Crystal record: Ti8SiC3 (R-3m)

The starting structure is that of Ti2C (Fd-3m), with 1/4 of the C replaced by Si in one ordered arrangement.

The geometry is from r2SCAN (VASP, 520 eV cutoff) under symmetry constraints. Values from PBEsol (VASP) and the machine-learned potential PET-OMat-S follow a separate relaxation.

Computing times, on virtual CPUs of a shared Intel Xeon server
Method | k-points | One run
r2SCAN (VASP) | 7×7×7 | not given
r2SCAN (GPAW) | 7×7×7 | 11 min on 8 CPUs
PBEsol (VASP) | 7×7×7 | not given
OFR2 (VASP) | 7×7×7 | not given
PET-OMat-S | n/a | under 1 s on 1 CPU
One run is the wall time to compute the 12-atom cell from scratch, at fixed geometry with those k-points, plus any analysis of its bands, orbitals and charges, which differs between methods.

The formation energy's elemental references include diamond-cubic C. The density of states is a broadened average over interpolated bands, and can be 20% or more from the value at the Fermi level itself. The k-mesh alone can make changes of about 3% in the density of states, so its trend here is hardly resolved.

Method | Formation energy (eV/atom) | Volume per atom (Å³) | Bulk modulus (GPa) | Density of states within 0.4 eV of E_F (states/eV per atom)
r2SCAN | −0.521 | 14.85 | n/a | 0.66
PBEsol | −0.474 | 14.44 | n/a | 0.70
PET-OMat-S | −0.437 | 14.83 | 93 | n/a

It has no band gap in r2SCAN, and the states at the Fermi level are mainly Ti d. The tight-binding model GFN1-xTB has no result, as it relaxes the parent to another structure.

At 0 K, PET-OMat-S finds no imaginary vibration at the zone centre.

The crystal is trigonal (R-3m). Its primitive cell in POSCAR format:
Ti8SiC3
1.0
-5.3767 0 3.5713
-5.3767 3.0928 -1.7857
-5.3767 -3.0928 -1.7857
C Si Ti
3 1 8
Direct
0.5 0 0
0 0 0.5
0 0.5 0
0 0 0
0.2416 0.2416 0.2416
0.7632 0.2649 0.2649
0.2649 0.2649 0.7632
0.7351 0.2368 0.7351
0.2368 0.7351 0.7351
0.7584 0.7584 0.7584
0.7351 0.7351 0.2368
0.2649 0.7632 0.2649